Trigonal Ni3Zn2Sn from first principles

This crystal was modelled from Co3Zn2Ge (P-3m1) by replacing Ge by Sn, then replacing Co by Ni.

Method
VASP relaxed the cell in PBEsol, with PBE PAW potentials (Ni, Zn, Sn_d), a 450 eV cutoff, Gaussian smearing of 0.1 eV. A copy was also relaxed with the machine-learned potential PET-OMat-S.

Computing times, on virtual CPUs of a shared AMD EPYC server
Method | k-points | One run
PBEsol (VASP) | 10×10×7 | 75 s on 2 CPUs
RPA@r2SCAN (VASP) | n/a | 91 min on 16 CPUs
PET-OMat-S | n/a | under 1 s on 1 CPU
One run is the wall time to compute the 6-atom cell from scratch, at fixed geometry with those k-points, plus any analysis of its bands, orbitals and charges, which differs between methods. The RPA's time for a cell covers about twenty starts of its program, on the primitive cell and several k-meshes, which count as one run.

The properties listed below are for a state with no moment on Ni. The density of states is a broadened average over interpolated bands, and can be 20% or more from the value at the Fermi level itself.

Properties
Property | PBEsol | PET-OMat-S
Formation energy (eV/atom) | −0.241 | −0.197
Volume per atom (Å³) | 12.74 | 13.30
Bulk modulus (GPa) | n/a | 136
Density of states at E_F (states/eV per atom) | 0.50 | n/a

It has no band gap in PBEsol, and the states at the Fermi level are mainly Ni d.

Stability
At 0 K, PET-OMat-S finds no imaginary vibration in a supercell of 48 atoms. The RPA's numerical error is about 5 meV per atom in a crystal with a clear gap and 15 in one without, or at times three times that, so it doesn't resolve smaller differences. Its formation energies count from magnetic elements whose own energies can be 0.1 to 0.2 eV per atom off. In RPA@r2SCAN (VASP), at the PBEsol geometry and so with some strain energy, this crystal's formation energy from the elements is −0.223 eV/atom.

Structure
The crystal is trigonal (P-3m1). Its primitive cell in POSCAR format:
Ni3Zn2Sn
1.0
4.1475 0 0
-2.0737 3.5918 0
0 0 5.1332
Ni Zn Sn
3 2 1
Direct
0 0 0
0.3333 0.6667 0.325
0.6667 0.3333 0.675
0.3333 0.6667 0.848
0.6667 0.3333 0.152
0 0 0.5